Relaxed structures: Ni6Al7In2

A uniaxial stress strained Ni6Al7In2 along [1-100]. Positive strain is tensile. Indices refer to the conventional cell of the ordered crystal (R3). On the hexagonal axes of the simpler crystal in which Al and In aren't told apart, [1-100] is of the type <11-20>. The atoms and the rest of the lattice relaxed, so that the only stress is the imposed one.

Ni6Al7In2 (R3), -2.4% uniaxial strain along [1-100], relaxed in PBE:
15
Lattice="2.0042 5.0954 3.5879 2.004 5.0961 -3.5888 -4.0072 5.0954 -0.0006" pbc="T T T"
Ni 0.002 5.758 -2.381
In 0.008 8.321 -2.424
Al -2.052 6.843 -1.211
Ni -2.051 9.485 -1.231
Al 2.012 6.844 -1.115
Ni 2.006 9.489 -1.133
Al 0.005 0.057 0.001
Al -0.004 5.168 0.002
Al 0 10.248 -0.002
Ni -2.005 5.8 1.212
Ni 2.004 5.903 1.203
In -2.011 8.357 1.165
Al 2.004 8.406 1.179
Al 0.043 6.842 2.367
Ni 0.047 9.488 2.357

Ni6Al7In2 (R3), -1.2% uniaxial strain along [1-100], relaxed in PBE:
15
Lattice="2.0285 5.0844 3.5705 2.0285 5.0852 -3.5716 -4.0567 5.0847 -0.0006" pbc="T T T"
Ni 0.001 5.742 -2.376
In 0.004 8.303 -2.397
Al -2.08 6.829 -1.21
Ni -2.078 9.466 -1.223
Al 2.036 6.829 -1.12
Ni 2.029 9.468 -1.129
Al 0.004 0.059 0.002
Al -0.003 5.152 0.001
Al 0 10.229 -0.003
Ni -2.029 5.787 1.198
Ni 2.029 5.89 1.193
In -2.032 8.342 1.175
Al 2.028 8.388 1.182
Al 0.045 6.828 2.349
Ni 0.049 9.467 2.347

Ni6Al7In2 (R3), +1.2% uniaxial strain along [1-100], relaxed in PBE:
15
Lattice="2.0776 5.0652 3.5433 2.0776 5.064 -3.5417 -4.1555 5.0647 0.0009" pbc="T T T"
Ni -0.001 5.712 -2.366
In -0.004 8.269 -2.346
Al -2.14 6.804 -1.207
Ni -2.133 9.43 -1.207
Al 2.086 6.804 -1.127
Ni 2.078 9.428 -1.121
Al 0.001 0.064 0.003
Al -0.003 5.122 0.001
Al 0.002 10.194 -0.003
Ni -2.077 5.762 1.174
Ni 2.077 5.868 1.178
In -2.074 8.312 1.196
Al 2.078 8.353 1.189
Al 0.053 6.805 2.32
Ni 0.056 9.429 2.334

Ni6Al7In2 (R3), +2.4% uniaxial strain along [1-100], relaxed in PBE:
15
Lattice="2.1021 5.0565 3.5323 2.1022 5.0535 -3.5281 -4.2049 5.0553 0.0022" pbc="T T T"
Ni -0.001 5.698 -2.362
In -0.008 8.251 -2.322
Al -2.171 6.793 -1.205
Ni -2.161 9.412 -1.199
Al 2.111 6.793 -1.129
Ni 2.102 9.408 -1.116
Al 0 0.067 0.003
Al -0.004 5.108 0.001
Al 0.003 10.178 -0.001
Ni -2.102 5.751 1.165
Ni 2.102 5.857 1.173
In -2.095 8.298 1.207
Al 2.102 8.336 1.192
Al 0.058 6.794 2.309
Ni 0.059 9.411 2.329

Ni6Al7In2 (R3), +2.4% uniaxial strain along [1-100], other dimensions held, relaxed in PBE:
15
Lattice="2.1023 5.0745 3.556 2.1023 5.0745 -3.556 -4.2046 5.0745 0" pbc="T T T"
Ni -0.001 5.72 -2.379
In -0.006 8.285 -2.35
Al -2.169 6.817 -1.214
Ni -2.16 9.45 -1.213
Al 2.112 6.818 -1.135
Ni 2.103 9.447 -1.127
Al 0 0.066 0.004
Al -0.004 5.129 -0.001
Al 0.004 10.216 -0.005
Ni -2.102 5.772 1.174
Ni 2.102 5.879 1.18
In -2.096 8.33 1.206
Al 2.102 8.369 1.194
Al 0.057 6.817 2.325
Ni 0.059 9.448 2.341
